Computed properties of ScPd2Sb (I4/mmm)

This crystal was derived from ScAu2Sb (I4/mmm) by replacing Au by Pd.

How was it computed?
r2SCAN: meta-GGA DFT (our DFT code), gave the structure
PBEsol: plane-wave DFT (our DFT code), relaxed for itself

Computing times, on virtual CPUs of a shared AMD EPYC server
Method | k-points | One run
r2SCAN (our DFT code) | 11×11×11 | 26 s on 1 CPU
PBEsol (our DFT code) | 11×11×11 | 20 s on 1 CPU
mBEEF (VASP) | 11×11×11 | not given
r2SCAN+SOC (our DFT code) | 11×11×11 | 60 s on 1 CPU
HISS (our DFT code) | 9×9×9 | 31 s on 6 CPUs
HSE06 (our DFT code) | 9×9×9 | 37 s on 6 CPUs
One run is the wall time to compute the 4-atom cell from scratch, at fixed geometry with those k-points, plus any analysis of its bands, orbitals and charges, which differs between methods.

The plasma energy is the unscreened one, from the bands' slopes on the Fermi surface, which was sampled on a fine grid of its own, and not on the k-mesh. It is not the plasmon's energy, which is shifted by transitions between bands. Among metals that have been measured, Drude fits to optical data mostly come within 10% of such values for simple and noble metals. They are up to about 40% lower for transition metals and their compounds, and lower still for strongly correlated ones. The mean over directions is a root mean square. The product ρλ of resistivity and mean free path follows from the Fermi surface alone, which was sampled on a fine grid of its own, and not on the k-mesh. It assumes one mean free path λ for all electrons, and gives neither ρ nor λ by itself. The smaller it is, the less resistivity a thin film's or wire's surfaces add. As a guide to real films it is rough: among metals that have been measured, fits to resistivity against thickness match it for some, and are larger for most, at times tenfold. The mean over directions is a harmonic one.

What does the calculation predict?
Formation energy (eV/atom): r2SCAN gives −0.876, PBEsol gives −0.861
Volume per atom (Å³): r2SCAN gives 17.70, PBEsol gives 17.26
Drude plasma energy (mean over directions), in eV: r2SCAN gives 1.84, PBEsol gives 1.75
Resistivity times mean free path, ρλ (mean over directions), in 10⁻¹⁶ Ω m²: r2SCAN gives 54.4, PBEsol gives 64.3

It has no band gap in r2SCAN, and the states at the Fermi level are mainly Sc d and Pd d. It has none in HISS or HSE06 either. With a finer grid through the Fermi surface, r2SCAN gives a Drude plasma energy (mean over directions) of 1.90 eV.

What is known of its stability?
At 0 K, r2SCAN finds no imaginary vibration in a supercell of 256 atoms.

Where are the atoms?
The crystal is tetragonal (I4/mmm). Its primitive cell in JSON:
{"lattice_angstrom": [[-2.1579, 2.1579, 3.8012], [2.1579, -2.1579, 3.8012], [2.1579, 2.1579, -3.8012]], "species": ["Sc", "Sb", "Pd", "Pd"], "fractional": [[0.0, 0.0, 0.0], [0.5, 0.5, 0.0], [0.75, 0.25, 0.5], [0.25, 0.75, 0.5]]}